Relaxed structures: PtBiSb

The amount of In in PtBiSb was varied, by putting it in place of one Bi atom (site 1 of 2) in cells of 24 and 12 atoms. In each cell the atoms and the lattice relaxed.

In substituting for Bi (site 1 of 2) in PtBiSb (R3), 12.5% In, relaxed in r2SCAN (VASP):
{"group": "R3", "cell": {"a": 9.361, "c": 23.022}, "sites": [["Bi", "3a", 0, 0, 0.1879], ["Bi", "9b", 0.0835, 0.4092, 0.7294], ["Bi", "9b", 0.0856, 0.415, 0.2299], ["In", "3a", 0, 0, 0.6846], ["Pt", "3a", 0, 0, 0.4957], ["Pt", "3a", 0, 0, 0.9972], ["Pt", "9b", 0.0073, 0.5157, 0.0004], ["Pt", "9b", 0.0092, 0.5149, 0.5013], ["Sb", "3a", 0, 0, 0.315], ["Sb", "3a", 0, 0, 0.8104], ["Sb", "9b", 0.0006, 0.752, 0.4372], ["Sb", "9b", 0.0015, 0.7542, 0.9381]]}

In substituting for Bi (site 1 of 2) in PtBiSb (R3), 12.5% In, relaxed in PBEsol (VASP):
{"group": "R3", "cell": {"a": 9.291, "c": 22.876}, "sites": [["Bi", "3a", 0, 0, 0.1876], ["Bi", "9b", 0.0842, 0.4082, 0.7292], ["Bi", "9b", 0.0862, 0.4141, 0.2297], ["In", "3a", 0, 0, 0.6836], ["Pt", "3a", 0, 0, 0.4958], ["Pt", "3a", 0, 0, 0.9974], ["Pt", "9b", 0.0068, 0.5155, 0.0005], ["Pt", "9b", 0.009, 0.5147, 0.5014], ["Sb", "3a", 0, 0, 0.3157], ["Sb", "3a", 0, 0, 0.8103], ["Sb", "9b", 0.0015, 0.7524, 0.4374], ["Sb", "9b", 0.0027, 0.755, 0.9383]]}

In substituting for Bi (site 1 of 2) in PtBiSb (R3), 25% In, relaxed in r2SCAN (VASP):
{"group": "R3", "cell": {"a": 9.331, "c": 11.533}, "sites": [["Bi", "9b", 0.0865, 0.675, 0.5395], ["In", "3a", 0, 0, 0.6292], ["Pt", "3a", 0, 0, 0.0066], ["Pt", "9b", 0.0078, 0.4915, 0.9976], ["Sb", "3a", 0, 0, 0.3783], ["Sb", "9b", 0.0003, 0.2467, 0.1248]]}

In substituting for Bi (site 1 of 2) in PtBiSb (R3), 25% In, relaxed in PBEsol (VASP):
{"group": "R3", "cell": {"a": 9.252, "c": 11.481}, "sites": [["Bi", "9b", 0.0872, 0.6774, 0.5398], ["In", "3a", 0, 0, 0.6308], ["Pt", "3a", 0, 0, 0.0061], ["Pt", "9b", 0.0076, 0.4912, 0.9972], ["Sb", "3a", 0, 0, 0.3784], ["Sb", "9b", 0.001, 0.2468, 0.1245]]}
